Ir3CuZn4 (I4/mmm)

The starting structure is a calculated one from the Alexandria database (agm006059164).

r2SCAN: meta-GGA DFT (our DFT code), gave the structure
PBEsol: plane-wave DFT (our DFT code), relaxed for itself
PET-OMat-S: machine-learned potential, relaxed for itself
HSE06: hybrid DFT (our DFT code), relaxed for itself

Computing times, on virtual CPUs of a shared AMD EPYC server
Method | k-points | One run
r2SCAN (our DFT code) | 10×10×10 | 89 s on 1 CPU
r2SCAN (VASP) | 10×10×10 | not given
PBEsol (our DFT code) | 10×10×10 | 49 s on 1 CPU
r2SCAN+SOC (our DFT code) | 10×10×10 | 1.9 min on 2 CPUs
HSE06 (our DFT code) | 10×10×10 | 39 s on 16 CPUs
HSE12 (our DFT code) | 10×10×10 | 44 s on 16 CPUs
PET-OMat-S | n/a | under 1 s on 1 CPU
One run is the wall time to compute the 8-atom cell from scratch, at fixed geometry with those k-points, plus any analysis of its bands, orbitals and charges, which differs between methods.

HSE06 tends to make a metal's bands too wide and its moments too large, so a GGA is often nearer to measurement. The density of states is a broadened average over interpolated bands, and can be 20% or more from the value at the Fermi level itself.

The crystal is tetragonal, I4/mmm (No. 139), with a = 4.228 Å, c = 11.911 Å. Its sites are Cu 2b (0, 0, 1/2); Zn 8g (0, 1/2, 0.1244); Ir 2a (0, 0, 0), 4e (0, 0, 0.2484).

Property | r2SCAN | PBEsol | PET-OMat-S | HSE06
Formation energy (eV/atom) | −0.203 | −0.145 | −0.163 | −0.243
Bulk modulus (GPa) | n/a | 208 | 180 | n/a
Density of states within 0.4 eV of E_F (states/eV per atom) | 0.40 | 0.43 | n/a | 0.27
Shear modulus (GPa) | n/a | 74 | 63 | n/a

At 0 K, PBEsol finds no imaginary vibration at the zone centre.